CrSnO2 (P63/mmc)

The starting structure is a calculated one from the Alexandria database (agm005791701).

How was it computed?
Our DFT code relaxed the cell in r2SCAN, with our DFT code's soft PAW datasets, plane waves to 500 eV, Gaussian smearing of 0.1 eV. A copy was also relaxed with the hybrid HSE06 (our DFT code) and PBEsol (our DFT code).

Computing times, on virtual CPUs of a shared AMD EPYC server
Method | k-points | One run
r2SCAN (our DFT code) | 15×15×3 | 68 s on 1 CPU
PBEsol (our DFT code) | 15×15×3 | 50 s on 1 CPU
TASK (VASP) | 15×15×3 | not given
r2SCAN+rVV10 (our DFT code) | 15×15×3 | 31 s on 1 CPU
HISS (our DFT code) | 12×12×3 | 38 s on 8 CPUs
HSE06 (our DFT code) | 12×12×3 | 35 s on 8 CPUs
PBEsol+DMFT (w2dynamics) | 12×12×2 | not given
One run is the wall time to compute the 8-atom cell from scratch, at fixed geometry with those k-points, plus any analysis of its bands, orbitals and charges, which differs between methods. DMFT's k-points and times are for primitive cells, which can have fewer atoms, and one run covers its bands and all the iterations of its loop.

HSE06 tends to make a metal's bands too wide and its moments too large, so a GGA is often nearer to measurement. The density of states is a broadened average over interpolated bands, and can be 20% or more from the value at the Fermi level itself. Bulk CrSnO2 was computed with parallel spins. At its relaxed geometry under PBEsol, the lower of two antiparallel starts ends within 15 meV per magnetic atom, so the true order is left open. The k-mesh alone can make changes of about 3% in the density of states, so its trend here is hardly resolved. A review of the runs doubts the density of states from PBEsol (our DFT code), as the average over energy may be far from the value at the Fermi level itself, and can even change the other way.

Where are the atoms?
data_CrSnO2
_symmetry_space_group_name_H-M 'P63/mmc'
_symmetry_Int_Tables_number 194
_cell_length_a 3.058
_cell_length_b 3.058
_cell_length_c 13.092
_cell_angle_alpha 90
_cell_angle_beta 90
_cell_angle_gamma 120
loop_
_atom_site_label
_atom_site_fract_x
_atom_site_fract_y
_atom_site_fract_z
O1 0.3333 0.6667 0.0747
Cr1 0 0 0
Sn1 0.3333 0.6667 0.25

What is known of its stability?
At 0 K, r2SCAN finds no imaginary vibration at the zone centre.

What does the calculation predict?
Property | r2SCAN | HSE06 | PBEsol
Formation energy (eV/atom) | −1.767 | −1.673 | −1.504
Spin moment per atom (μB) | 0.75 | 0.74 | 0.73
Volume per atom (Å³) | 13.26 | 13.20 | 13.11
Bulk modulus (GPa) | n/a | 152 | 146
Density of states at E_F (states/eV per atom) | 0.10 | 0.08 | 0.14
Shear modulus (GPa) | n/a | n/a | 55

It has no band gap in r2SCAN. It has none in HISS or HSE06 either. Dynamical mean-field theory (PBEsol+DMFT in w2dynamics; U = 5.7 eV and J = 0.7 eV on Cr d; a static U of 8 eV on O p) describes the paramagnet at 600 K. Such results depend on U and J, and some true Mott insulators stay metals. The paramagnet is a metal whose carriers scatter off the localised d electrons of Cr, so no mass enhancement is given. It has unscreened d moments of up to 2.9 μB.